Computed properties of W5S6 (P-31c)

This crystal was derived from Cr5S6 (P-31c) by replacing Cr by W.

The geometry is from r2SCAN (VASP, 500 eV cutoff) under symmetry constraints. Values from PBEsol (GPAW) and the machine-learned potential SevenNet-l3i5 follow a separate relaxation.

Computing times, on virtual CPUs of a shared Intel Xeon server
Method | k-points | One run
r2SCAN (VASP) | 6×6×3 | not given
r2SCAN (GPAW) | 6×6×3 | 20 min on 8 CPUs
PBEsol (GPAW) | 6×6×3 | 2.4 min on 8 CPUs
OFR2 (VASP) | 6×6×3 | not given
HSE06 (VASP) | 4×4×2 | not given
SevenNet-l3i5 | n/a | 1 s on 1 CPU
One run is the wall time to compute the 22-atom cell from scratch, at fixed geometry with those k-points, plus any analysis of its bands, orbitals and charges, which differs between methods.

The cell's proportions changed by 25% as it relaxed. A machine-learned potential finds that this structure, once disturbed, distorts and gains at least 76 meV per atom. The formation energy's elemental references include the S8 molecule. The density of states is a broadened average over interpolated bands, and can be 20% or more from the value at the Fermi level itself.

data_W5S6
_symmetry_space_group_name_H-M 'P-31c'
_symmetry_Int_Tables_number 163
_cell_length_a 5.554
_cell_length_b 5.554
_cell_length_c 12.6
_cell_angle_alpha 90
_cell_angle_beta 90
_cell_angle_gamma 120
loop_
_atom_site_label
_atom_site_fract_x
_atom_site_fract_y
_atom_site_fract_z
S1 0.3452 0.0134 0.1293
W1 0 0 0.25
W2 0 0 0
W3 0.3333 0.6667 0.25
W4 0.6667 0.3333 0.0032

Method | Formation energy (eV/atom) | Volume per atom (Å³) | Density of states within 0.4 eV of E_F (states/eV per atom)
r2SCAN | −0.190 | 15.30 | 0.53
PBEsol | −0.318 | 14.93 | 0.55
SevenNet-l3i5 | −0.139 | 15.39 | n/a

It has no band gap in r2SCAN, and the states at the Fermi level are mainly W d.

At 0 K, SevenNet-l3i5 finds it unstable, with imaginary vibration at the zone centre (down to 83i cm⁻¹).